Relaxed structures: Ti6O

A uniaxial stress strained Ti6O along [0001]. Positive strain is tensile. The atoms and the rest of the lattice relaxed, so that the only stress is the imposed one.

Ti6O (P-31m), relaxed in LDA (VASP):
{"group": "P-31m", "cell": {"a": 4.999, "c": 4.644}, "sites": [["O", "1a", 0, 0, 0], ["Ti", "6k", 0, 0.3321, 0.2598]]}

Ti6O (P-31m), relaxed in r2SCAN+rVV10 (our DFT code):
{"group": "P-31m", "cell": {"a": 5.091, "c": 4.713}, "sites": [["O", "1a", 0, 0, 0], ["Ti", "6k", 0, 0.3308, 0.2603]]}

Ti6O (P-31m), +1.2% uniaxial strain along [0001], relaxed in r2SCAN (our DFT code):
{"group": "P-31m", "cell": {"a": 5.09, "c": 4.784}, "sites": [["O", "1a", 0, 0, 0], ["Ti", "6k", 0, 0.3302, 0.2607]]}

Ti6O (P-31m), +1.2% uniaxial strain along [0001], relaxed in PBEsol (our DFT code):
{"group": "P-31m", "cell": {"a": 5.037, "c": 4.747}, "sites": [["O", "1a", 0, 0, 0], ["Ti", "6k", 0, 0.3311, 0.2599]]}

Ti6O (P-31m), +1.2% uniaxial strain along [0001], relaxed in r2SCAN+rVV10 (our DFT code):
{"group": "P-31m", "cell": {"a": 5.077, "c": 4.77}, "sites": [["O", "1a", 0, 0, 0], ["Ti", "6k", 0, 0.3306, 0.2607]]}

Ti6O (P-31m), +1.2% uniaxial strain along [0001], relaxed in r2SCAN-L (VASP):
{"group": "P-31m", "cell": {"a": 5.09, "c": 4.788}, "sites": [["O", "1a", 0, 0, 0], ["Ti", "6k", 0, 0.3312, 0.2609]]}

Ti6O (P-31m), +1.2% uniaxial strain along [0001], relaxed in HSE06 (our DFT code):
{"group": "P-31m", "cell": {"a": 5.067, "c": 4.769}, "sites": [["O", "1a", 0, 0, 0], ["Ti", "6k", 0, 0.3297, 0.2632]]}

Ti6O (P-31m), +1.2% uniaxial strain along [0001], relaxed in LDA (CP2K):
{"group": "P-31m", "cell": {"a": 4.98, "c": 4.708}, "sites": [["O", "1a", 0, 0, 0], ["Ti", "6k", 0, 0.3314, 0.2599]]}

Ti6O (P-31m), +2.4% uniaxial strain along [0001], relaxed in r2SCAN (our DFT code):
{"group": "P-31m", "cell": {"a": 5.077, "c": 4.84}, "sites": [["O", "1a", 0, 0, 0], ["Ti", "6k", 0, 0.33, 0.2611]]}

Ti6O (P-31m), +2.4% uniaxial strain along [0001], relaxed in PBEsol (our DFT code):
{"group": "P-31m", "cell": {"a": 5.024, "c": 4.803}, "sites": [["O", "1a", 0, 0, 0], ["Ti", "6k", 0, 0.3308, 0.2601]]}

Ti6O (P-31m), +2.4% uniaxial strain along [0001], relaxed in r2SCAN+rVV10 (our DFT code):
{"group": "P-31m", "cell": {"a": 5.065, "c": 4.826}, "sites": [["O", "1a", 0, 0, 0], ["Ti", "6k", 0, 0.3303, 0.2611]]}

Ti6O (P-31m), +2.4% uniaxial strain along [0001], relaxed in r2SCAN-L (VASP):
{"group": "P-31m", "cell": {"a": 5.077, "c": 4.845}, "sites": [["O", "1a", 0, 0, 0], ["Ti", "6k", 0, 0.3309, 0.2614]]}

Ti6O (P-31m), +2.4% uniaxial strain along [0001], relaxed in HSE06 (our DFT code):
{"group": "P-31m", "cell": {"a": 5.056, "c": 4.825}, "sites": [["O", "1a", 0, 0, 0], ["Ti", "6k", 0, 0.3295, 0.2638]]}

Ti6O (P-31m), +2.4% uniaxial strain along [0001], relaxed in LDA (CP2K):
{"group": "P-31m", "cell": {"a": 4.965, "c": 4.764}, "sites": [["O", "1a", 0, 0, 0], ["Ti", "6k", 0, 0.3312, 0.2601]]}

Ti6O (P-31m), +3.6% uniaxial strain along [0001], relaxed in r2SCAN (our DFT code):
{"group": "P-31m", "cell": {"a": 5.065, "c": 4.897}, "sites": [["O", "1a", 0, 0, 0], ["Ti", "6k", 0, 0.3297, 0.2614]]}

Ti6O (P-31m), +3.6% uniaxial strain along [0001], relaxed in PBEsol (our DFT code):
{"group": "P-31m", "cell": {"a": 5.01, "c": 4.859}, "sites": [["O", "1a", 0, 0, 0], ["Ti", "6k", 0, 0.3306, 0.2603]]}

Ti6O (P-31m), +3.6% uniaxial strain along [0001], relaxed in LDA (VASP):
{"group": "P-31m", "cell": {"a": 4.954, "c": 4.811}, "sites": [["O", "1a", 0, 0, 0], ["Ti", "6k", 0, 0.3313, 0.2606]]}

Ti6O (P-31m), +3.6% uniaxial strain along [0001], relaxed in r2SCAN+rVV10 (our DFT code):
{"group": "P-31m", "cell": {"a": 5.052, "c": 4.883}, "sites": [["O", "1a", 0, 0, 0], ["Ti", "6k", 0, 0.3301, 0.2613]]}

Ti6O (P-31m), +3.6% uniaxial strain along [0001], relaxed in r2SCAN-L (VASP):
{"group": "P-31m", "cell": {"a": 5.064, "c": 4.901}, "sites": [["O", "1a", 0, 0, 0], ["Ti", "6k", 0, 0.3306, 0.2617]]}

Ti6O (P-31m), +3.6% uniaxial strain along [0001], relaxed in HSE06 (our DFT code):
{"group": "P-31m", "cell": {"a": 5.045, "c": 4.882}, "sites": [["O", "1a", 0, 0, 0], ["Ti", "6k", 0, 0.3292, 0.2642]]}

Ti6O (P-31m), +3.6% uniaxial strain along [0001], other dimensions held, relaxed in r2SCAN (our DFT code):
{"group": "P-31m", "cell": {"a": 5.103, "c": 4.897}, "sites": [["O", "1a", 0, 0, 0], ["Ti", "6k", 0, 0.3292, 0.2612]]}

Ti6O (P-31m), +3.6% uniaxial strain along [0001], other dimensions held, relaxed in PBEsol (our DFT code):
{"group": "P-31m", "cell": {"a": 5.052, "c": 4.859}, "sites": [["O", "1a", 0, 0, 0], ["Ti", "6k", 0, 0.33, 0.2601]]}

Ti6O (P-31m), +3.6% uniaxial strain along [0001], other dimensions held, relaxed in r2SCAN+rVV10 (our DFT code):
{"group": "P-31m", "cell": {"a": 5.091, "c": 4.883}, "sites": [["O", "1a", 0, 0, 0], ["Ti", "6k", 0, 0.3296, 0.2612]]}

Ti6O (P-31m), +3.6% uniaxial strain along [0001], other dimensions held, relaxed in r2SCAN-L (VASP):
{"group": "P-31m", "cell": {"a": 5.104, "c": 4.901}, "sites": [["O", "1a", 0, 0, 0], ["Ti", "6k", 0, 0.3301, 0.2615]]}

Ti6O (P-31m), +3.6% uniaxial strain along [0001], other dimensions held, relaxed in HSE06 (our DFT code):
{"group": "P-31m", "cell": {"a": 5.079, "c": 4.882}, "sites": [["O", "1a", 0, 0, 0], ["Ti", "6k", 0, 0.3288, 0.2642]]}

Ti6O (P-31m), +3.6% uniaxial strain along [0001], other dimensions held, relaxed in LDA (CP2K):
{"group": "P-31m", "cell": {"a": 4.996, "c": 4.82}, "sites": [["O", "1a", 0, 0, 0], ["Ti", "6k", 0, 0.3302, 0.26]]}
